Crystal record: Fe2Ni2B3 (C2/c)

The starting structure is that of Ni4B3 (C2/c), with half of the Ni replaced by Fe in one ordered arrangement.

The geometry is from PBEsol (VASP, 520 eV cutoff) under symmetry constraints. Single-point runs followed with TPSS (VASP). Values from the machine-learned potential PET-OMat-S follow a separate relaxation.

Computing times, on virtual CPUs of a shared server
Method | k-points | One run
PBEsol (VASP) | 8×8×4 | 3.2 min on 8 CPUs
TPSS (VASP) | 8×8×4 | 5 min on 16 CPUs
PET-OMat-S | n/a | under 1 s on 1 CPU
One run is the wall time to compute the 14-atom cell from scratch, at fixed geometry with those k-points, plus any analysis of its bands, orbitals and charges, which differs between methods.

The density of states is a broadened average over interpolated bands, and can be 20% or more from the value at the Fermi level itself. Bulk Fe2Ni2B3 was computed with parallel spins. At its relaxed geometry under PBEsol, one antiparallel start ends about 50 meV per magnetic atom higher, and no other order was tried. A review of the runs doubts the density of states, as the average over energy may be far from the value at the Fermi level itself, and can even change the other way.

Property | Method and value
Formation energy (eV/atom) | PBEsol gives −0.283, PET-OMat-S gives −0.221
Bulk modulus (GPa) | PET-OMat-S gives 235
Density of states within 0.4 eV of E_F (states/eV per atom) | PBEsol gives 0.73, TPSS gives 0.67

At 0 K, PET-OMat-S finds no imaginary vibration in a supercell of 56 atoms.

Monoclinic, C2/c (No. 15), with a = 6.371 Å, b = 4.809 Å, c = 7.755 Å, β = 103.7°
B 8f (0.265, 0.417, 0.056), 4e (0, 0.068, 3/4)
Fe 8f (0.301, 0.062, 0.217)
Ni 8f (0.045, 0.247, 0.479)